HgCdZn2O4 (P3m1)

This crystal was modelled from MgCdZn2O4 (P3m1; itself made from ZnO by substitution) by rearranging the Mg and Zn atoms into a pattern of space group P3m1, then replacing Mg by Hg.

Method
VASP relaxed the cell in PBE, with PBE PAW potentials (O, Zn, Cd, Hg), a 520 eV cutoff, Gaussian smearing of 0.1 eV. A copy was also relaxed with the machine-learned potential PET-OMat-S.

Computing times, on virtual CPUs of a shared server
Method | k-points | One run
PBE (VASP) | 14×14×4 | not given
r2SCAN (GPAW) | 14×14×4 | 5.6 min on 8 CPUs
PET-OMat-S | n/a | under 1 s on 1 CPU
One run is the wall time to compute the 8-atom cell from scratch, at fixed geometry with those k-points, plus any analysis of its bands, orbitals and charges, which differs between methods.

Structure
data_HgCdZn2O4
_symmetry_space_group_name_H-M 'P3m1'
_symmetry_Int_Tables_number 156
_cell_length_a 3.429
_cell_length_b 3.429
_cell_length_c 11.674
_cell_angle_alpha 90
_cell_angle_beta 90
_cell_angle_gamma 120
loop_
_atom_site_label
_atom_site_fract_x
_atom_site_fract_y
_atom_site_fract_z
O1 0.3333 0.6667 0.4148
O2 0 0 0.1952
O3 0.3333 0.6667 0.924
O4 0 0 0.7061
Zn1 0.3333 0.6667 0.2475
Zn2 0.3333 0.6667 0.756
Hg1 0 0 0.5119
Cd1 0 0 0.0051

Zn has 4 O at 1.95 to 2.07 Å; Cd has 4 O at 2.19 to 2.22 Å; Hg has 4 O at 2.27 to 2.28 Å.

Properties
Property | PBE | PET-OMat-S
Formation energy (eV/atom) | −0.961 | n/a
Volume per atom (Å³) | 14.86 | 14.86
Bulk modulus (GPa) | n/a | 98

It has no band gap in PBE.

Stability
At 0 K, PET-OMat-S finds no imaginary vibration in a supercell of 32 atoms.